Crystal record: Ca6MgCd3Al2 (I4mm)

Ca6MgCd3Al2 was derived from Ca3Mg2Al (P4/mmm) by replacing 75% of the Mg by Cd in an ordered pattern.

Method
We optimised the atoms and lattice with plane-wave r2SCAN, keeping the symmetry. For comparison we relaxed it with PBEsol and the machine-learned potential PET-MAD-S 1.6.

Computing times, on virtual CPUs of a shared AMD EPYC server
Method | k-points | One run
r2SCAN | 6×6×6 | 94 s on 1 CPU
PBEsol | 6×6×6 | 66 s on 1 CPU
r2SCAN+SOC | 6×6×6 | 86 s on 4 CPUs
PET-MAD-S 1.6 | n/a | under 1 s on 1 CPU
One run is the wall time to compute the 12-atom cell from scratch, at fixed geometry with those k-points, plus any analysis of its bands, orbitals and charges, which differs between methods.

The density of states is a broadened average over interpolated bands, and can be 20% or more from the value at the Fermi level itself.

Properties
Property | r2SCAN | PBEsol | PET-MAD-S 1.6
Formation energy (eV/atom) | −0.271 | −0.262 | −0.266
Volume per atom (Å³) | 27.52 | 26.54 | 27.54
Bulk modulus (GPa) | n/a | 36 | 33
Density of states within 0.4 eV of E_F (states/eV per atom) | 0.56 | 0.61 | n/a
Shear modulus (GPa) | n/a | 24 | 19
Debye temperature from elasticity (K) | n/a | 294 | 262

It has no band gap in r2SCAN.

Stability
At 0 K, r2SCAN finds no imaginary vibration at the zone centre, though PET-MAD-S 1.6 finds it unstable, with imaginary vibration in a supercell of 48 atoms (down to 39i cm⁻¹).

Structure
The crystal is tetragonal (I4mm). Its primitive cell in POSCAR format:
Ca6MgCd3Al2
1.0
-3.7957 3.7957 0
-3.7957 -3.7957 0
3.7957 0 11.4616
Cd Mg Al Ca
3 1 2 6
Direct
0.0856 0.5856 0.1712
0.5874 0.0874 0.1748
0.4143 0.9143 0.8285
0.9141 0.4141 0.8283
0.2486 0.7486 0.4971
0.7501 0.2501 0.5001
0.0029 0.0029 0.0059
0.5029 0.5029 0.0059
0.1687 0.1687 0.3374
0.6687 0.6687 0.3374
0.3284 0.3284 0.6567
0.8284 0.8284 0.6567